Crystal record: Ge5C3 (P-4m2)

This crystal was derived from Ge5Si3 (P-4m2; itself made from Ge by substitution) by replacing Si by C.

How was it computed?
Structure relaxed by r2SCAN in our DFT code. Relaxed separately: PBEsol (our DFT code).

Computing times, on virtual CPUs of a shared AMD EPYC server
Method | k-points | One run
r2SCAN (our DFT code) | 11×11×4 | 67 s on 1 CPU
PBEsol (our DFT code) | 11×11×4 | 37 s on 1 CPU
rSCAN (GPAW) | 11×11×4 | not given
HLE17 (VASP) | 11×11×4 | not given
HSE06 (our DFT code) | 10×10×4 | 63 s on 6 CPUs
HISS (our DFT code) | 6×6×2 | 96 s on 1 CPU
One run is the wall time to compute the 8-atom cell from scratch, at fixed geometry with those k-points, plus any analysis of its bands, orbitals and charges, which differs between methods.

A machine-learned potential finds that this structure, once disturbed, distorts and gains at least 553 meV per atom. The formation energy's elemental references include diamond-cubic C. The density of states is a broadened average over interpolated bands, and can be 20% or more from the value at the Fermi level itself.

What does the calculation predict?
Property | r2SCAN | PBEsol
Formation energy (eV/atom) | 1.095 | 1.052
Volume per atom (Å³) | 14.98 | 14.78
Density of states at E_F (states/eV per atom) | 0.23 | 0.25
Highest phonon at Γ (cm⁻¹) | n/a | 741

It has no band gap in r2SCAN, and the states at the Fermi level are mainly Ge p and C p. It has none in HSE06 either. The machine-learned potential PET-OMat-S has no result, as its cell changes shape by over a third as it relaxes.

What is known of its stability?
At 0 K, PBEsol finds it unstable, with imaginary vibration at the zone centre (down to 671i cm⁻¹). In r2SCAN it is unstable against its elements.

Where are the atoms?
The crystal is tetragonal, P-4m2 (No. 115), with a = 3.440 Å, c = 10.131 Å. Its sites are C 2g (0, 1/2, 0.4217), 1d (0, 0, 1/2); Ge 2f (1/2, 1/2, 0.3199), 2g (1/2, 0, 0.1568), 1a (0, 0, 0).